Relaxed structures from a DFT study of interstitial Ti in AlF3 (R-3c)

They can include metastable forms and reference structures, such as a clean host or a free molecule. Learned potentials proposed many of the starting structures, and made any amorphous part.

A periodic cell (Al16F48Ti, charge +4), relaxed in DD-RSH-CAM:
65
Lattice="-4.884 -8.4593 0 -9.768 0 0 -4.884 -2.8198 -8.323" pbc="T T T"
Al -12.172 -7.075 -8.296
Al -9.78 -2.84 -8.296
F -11.046 -8.179 -7.396
F -16.001 -7.933 -7.37
F -11.243 -3.349 -7.355
F -8.624 -7.712 -7.325
F -13.513 -7.548 -7.254
F -6.696 -4.905 -7.276
F -14.406 -9.916 -7.208
F -11.743 -5.808 -7.156
F -8.945 -3.901 -7.153
Ti -5.362 -3.487 -7.244
F -9.524 -10.307 -7.116
F -13.557 -4.284 -7.129
F -6.923 -2.635 -6.893
Al -9.755 -8.525 -6.253
Al -14.665 -8.435 -6.264
Al -12.013 -4.409 -6.157
Al -7.692 -4.035 -6.026
F -5.728 -4.123 -5.411
F -10.849 -9.498 -5.261
F -10.049 -7.113 -5.271
F -15.005 -6.898 -5.34
F -12.486 -2.957 -5.259
F -15.77 -9.357 -5.186
F -8.422 -9.021 -5.171
F -10.626 -4.681 -5.166
F -13.342 -8.911 -5.102
F -8.24 -5.367 -5.143
F -13.132 -5.315 -4.992
F -7.981 -2.855 -4.776
Al -12.142 -9.813 -4.191
Al -9.697 -5.798 -4.172
Al -14.641 -5.65 -4.158
Al -12.199 -1.581 -4.243
F -6.39 -5.995 -3.307
F -11.825 -8.449 -3.183
F -11.138 -6.119 -3.192
F -11.09 -2.525 -3.184
F -13.905 -7.018 -3.124
F -8.715 -6.845 -3.147
F -9.328 -4.395 -3.092
F -4.605 -4.3 -3.076
F -6.275 -2.329 -3.118
F -3.707 -1.918 -3.093
F -6.526 -8.495 -2.914
F -9.069 -1.438 -2.746
Al -14.677 -8.34 -2.102
Al -12.003 -7.127 -2.088
Al -9.772 -3.06 -2.14
Al -4.886 -2.818 -2.061
Al -7.382 -6.92 -2.048
F -13.198 -8.101 -1.21
F -5.821 -7.148 -1.211
F -12.57 -5.728 -1.24
F -7.735 -5.529 -1.112
F -6.012 -3.736 -1.061
F -5.115 -1.365 -1.09
F -10.726 -7.439 -1.022
F -10.917 -3.717 -1.027
F -8.492 -3.173 -0.98
F -8.271 -7.996 -0.944
F -3.553 -3.315 -0.934
F -10.302 -1.008 -0.741
Al -12.275 -4.44 -0.15

A periodic cell (Al16F48Ti, charge +1, net moment 3 μB), relaxed in DD-RSH-CAM:
65
Lattice="-4.884 -8.4593 0 -9.768 0 0 -4.884 -2.8198 -8.323" pbc="T T T"
Al -19.52 -11.272 -8.32
Al -14.666 -11.268 -8.32
Al -17.097 -7.067 -8.32
F -14.351 -9.888 -7.259
F -9.47 -9.861 -7.298
F -16.017 -8.019 -7.299
F -11.122 -7.995 -7.301
F -13.575 -7.521 -7.303
F -8.685 -7.484 -7.261
F -11.938 -5.634 -7.3
F -7.009 -5.646 -7.294
F -13.599 -3.778 -7.259
F -8.712 -3.798 -7.294
F -11.148 -3.27 -7.301
F -6.261 -3.247 -7.296
Al -14.659 -8.459 -6.261
Al -9.765 -8.465 -6.261
Al -12.207 -4.223 -6.261
Al -7.327 -4.23 -6.335
F -15.73 -9.393 -5.204
F -10.861 -9.417 -5.226
F -13.292 -8.87 -5.196
F -8.419 -8.925 -5.206
F -10.091 -7.075 -5.196
F -14.935 -7.032 -5.228
F -13.246 -5.2 -5.194
F -8.41 -5.212 -5.222
F -10.833 -4.697 -5.228
F -5.933 -4.676 -5.222
F -12.48 -2.827 -5.207
F -7.635 -2.799 -5.222
Al -17.094 -9.869 -4.182
Al -12.215 -9.776 -4.171
Al -14.57 -5.682 -4.171
Al -9.847 -5.69 -4.171
Ti -7.326 -4.229 -3.568
F -7.061 -8.466 -3.125
F -11.894 -8.432 -3.111
F -13.567 -6.633 -3.111
F -8.701 -6.591 -3.126
F -11.173 -6.083 -3.113
F -6.213 -6.142 -3.112
F -9.54 -4.24 -3.11
F -4.595 -4.239 -3.125
F -11.129 -2.343 -3.126
F -6.229 -2.308 -3.11
F -8.686 -1.86 -3.128
F -3.792 -1.881 -3.128
Al -7.329 -7.101 -2.057
Al -9.812 -2.792 -2.058
Al -4.839 -2.795 -2.058
Al -12.21 -7.049 -2.043
F -7.588 -5.648 -1.061
F -5.965 -3.746 -1.058
F -8.424 -3.292 -1.06
F -13.263 -8.034 -1.028
F -8.399 -8.012 -1.019
F -10.83 -7.468 -1.03
F -5.947 -7.522 -1.048
F -12.536 -5.644 -1.03
F -10.866 -3.777 -1.046
F -3.512 -3.267 -1.021
F -10.065 -1.407 -1.022
F -5.163 -1.388 -1.048
Al -7.327 -4.23 0.001

A periodic cell (Al16F48Ti, charge -2, net moment 2 μB), relaxed in DD-RSH-CAM:
65
Lattice="-4.884 -8.4593 0 -9.768 0 0 -4.884 -2.8198 -8.323" pbc="T T T"
F -8.746 -3.889 -7.658
F -6.233 -3.164 -7.48
F -9.508 -9.673 -7.361
F -14.314 -9.929 -7.269
F -11.218 -7.903 -7.252
F -13.584 -7.477 -7.289
F -12.006 -5.56 -7.323
F -13.569 -3.619 -7.339
F -11.145 -3.238 -7.303
F -15.987 -8.172 -7.226
F -8.854 -7.249 -7.023
Al -7.331 -5.92 -6.265
Al -12.257 -4.154 -6.285
Al -14.603 -8.509 -6.233
Al -9.856 -8.357 -6.203
F -8.642 -5.175 -5.354
F -13.363 -5.06 -5.258
F -6.082 -4.925 -5.284
F -15.715 -9.394 -5.179
F -10.908 -9.402 -5.23
F -8.542 -9.018 -5.234
F -13.26 -8.888 -5.235
F -14.677 -7.078 -5.183
F -10.968 -4.677 -5.223
F -12.506 -2.761 -5.249
F -7.238 -7.112 -5.129
F -7.769 -2.784 -5.102
F -10.223 -7.073 -5.035
Al -7.379 -9.789 -4.218
Al -9.838 -5.574 -4.178
Al -4.919 -5.608 -4.212
Al -7.413 -1.453 -4.198
F -9.529 -4.121 -3.25
F -12.004 -8.403 -3.157
F -4.703 -4.147 -3.229
F -11.198 -2.277 -3.213
F -3.89 -1.796 -3.211
F -7.109 -8.449 -3.071
F -13.581 -6.451 -3.109
F -8.718 -6.463 -3.122
F -6.223 -6.051 -3.108
F -11.193 -6.01 -3.146
F -6.344 -2.33 -3.125
F -8.78 -1.76 -3.061
Al -4.977 -2.751 -2.158
Al -12.221 -6.977 -2.119
Al -7.356 -6.954 -2.137
Al -9.869 -2.807 -2.093
F -3.626 -3.087 -1.198
F -5.33 -1.297 -1.204
F -13.309 -7.857 -1.06
F -8.431 -7.933 -1.118
F -10.927 -7.525 -1.064
F -5.961 -7.39 -1.13
F -7.52 -5.578 -1.058
F -12.418 -5.532 -1.084
F -8.408 -3.194 -1.072
F -10.066 -1.205 -1.113
F -9.931 -5.341 -1.003
F -5.995 -3.699 -1.048
Al -11.195 -4.396 -0.422
Ti -2.199 -1.898 -0.281
Al -9.811 -8.432 -0.065
Al -4.883 -8.262 -0.017
Al -7.369 -4.169 -0.032

A periodic cell (Al16F48Ti, charge -1, atomic moments summing to 2.3 μB), relaxed in r2SCAN:
65
Lattice="-4.884 -8.4593 0 -9.768 0 0 -4.884 -2.8198 -8.323" pbc="T T T"
Al -17.014 -7.054 -8.294
F -9.233 -9.793 -7.367
F -16.029 -8.254 -7.352
F -13.647 -7.426 -7.38
F -8.814 -7.443 -7.375
F -9.141 -4.014 -7.44
F -11.38 -3.047 -7.368
F -6.272 -2.859 -7.422
F -14.229 -9.914 -7.318
F -11.213 -8.101 -7.318
F -11.823 -5.613 -7.319
F -13.689 -3.879 -7.29
Al -14.61 -8.498 -6.278
Al -9.782 -8.46 -6.273
Al -12.241 -4.199 -6.276
Al -7.121 -5.527 -6.145
F -10.786 -9.513 -5.25
F -13.169 -8.759 -5.277
F -7.241 -6.987 -5.285
F -15.652 -9.501 -5.197
F -8.442 -8.95 -5.219
F -14.751 -7.056 -5.23
F -10.175 -7.028 -5.239
F -13.165 -5.258 -5.175
F -8.52 -5.059 -5.205
F -5.859 -4.683 -5.193
F -10.841 -4.53 -5.235
F -12.636 -2.821 -5.204
F -7.875 -2.737 -5.222
Al -7.367 -1.457 -4.266
Al -7.338 -9.863 -4.199
Al -9.811 -5.599 -4.196
Al -14.582 -5.648 -4.149
F -11.798 -8.456 -3.181
F -11.241 -5.961 -3.191
F -9.358 -4.209 -3.15
F -6.357 -2.51 -3.2
F -6.949 -8.48 -3.12
F -13.639 -6.706 -3.081
F -8.792 -6.669 -3.107
F -6.274 -5.971 -3.133
F -4.462 -4.22 -3.137
F -11.211 -2.453 -3.131
F -8.783 -1.67 -3.095
F -3.887 -1.745 -3.141
Al -4.968 -2.791 -2.162
Al -12.188 -7.048 -2.125
Al -7.316 -7.025 -2.143
Al -9.75 -2.823 -2.133
F -5.808 -7.366 -1.195
F -10.724 -3.989 -1.168
F -5.443 -1.32 -1.216
F -8.311 -8.16 -1.051
F -13.152 -8.142 -1.063
F -10.733 -7.312 -1.125
F -12.603 -5.625 -1.077
F -7.721 -5.648 -1.076
F -5.926 -3.857 -1.077
F -8.33 -3.138 -1.075
F -3.548 -3.138 -1.135
F -10.186 -1.393 -1.055
Al -14.592 -8.359 -0.019
Al -9.902 -8.437 -0.038
Al -7.333 -4.22 -0.034
Ti -2.411 -1.578 -0.023

A periodic cell (Al16F48Ti, charge +3, atomic moments summing to 0.9 μB), relaxed in r2SCAN:
65
Lattice="-4.884 -8.4593 0 -9.768 0 0 -4.884 -2.8198 -8.323" pbc="T T T"
F -14.235 -9.892 -7.285
F -16.093 -8.106 -7.284
F -11.149 -8.144 -7.321
F -13.611 -7.386 -7.283
F -8.738 -7.342 -7.308
F -11.737 -5.678 -7.312
F -6.908 -5.598 -7.321
F -8.845 -3.92 -7.327
F -11.241 -3.16 -7.311
F -6.257 -3.125 -7.15
F -9.354 -10.003 -7.101
F -13.719 -3.839 -7.137
Al -14.646 -8.46 -6.291
Al -9.741 -8.289 -6.256
Al -12.051 -4.327 -6.275
Al -7.522 -4.307 -6.286
Ti -4.89 -2.911 -5.518
F -10.733 -9.59 -5.235
F -15.657 -9.521 -5.21
F -13.206 -8.799 -5.227
F -8.357 -8.802 -5.195
F -15.067 -7.044 -5.22
F -10.26 -7.029 -5.167
F -8.358 -5.375 -5.195
F -13.257 -5.22 -5.23
F -5.922 -4.556 -5.214
F -10.735 -4.535 -5.163
F -12.675 -2.798 -5.211
F -7.729 -2.841 -5.224
Al -17 -9.761 -4.089
Al -12.327 -9.844 -4.12
Al -14.628 -5.768 -4.101
Al -9.773 -5.648 -4.09
F -4.478 -4.14 -3.323
F -6.231 -2.491 -3.304
F -3.867 -1.747 -3.191
F -11.773 -8.475 -3.129
F -6.833 -8.404 -3.072
F -13.627 -6.757 -3.085
F -8.773 -6.752 -3.117
F -6.312 -5.952 -3.111
F -11.231 -5.943 -3.114
F -9.296 -4.236 -3.117
F -11.201 -2.488 -3.129
F -8.8 -1.744 -3.089
Al -12.171 -7.045 -2.069
Al -7.357 -7.016 -2.062
Al -9.774 -2.868 -2.072
Al -4.872 -2.796 -2.061
F -10.756 -7.352 -1.056
F -7.787 -5.63 -1.051
F -10.762 -3.934 -1.057
F -5.902 -3.896 -1.119
F -3.434 -3.175 -1.1
F -5.339 -1.382 -1.101
F -13.178 -8.153 -1.009
F -8.306 -8.139 -1.029
F -5.893 -7.319 -0.997
F -12.67 -5.668 -1.023
F -8.331 -3.12 -1.026
F -10.24 -1.441 -1.013
Al -14.665 -8.463 -0.164
Al -9.785 -8.43 -0.048
Al -12.182 -4.239 -0.042
Al -7.329 -4.249 -0.042
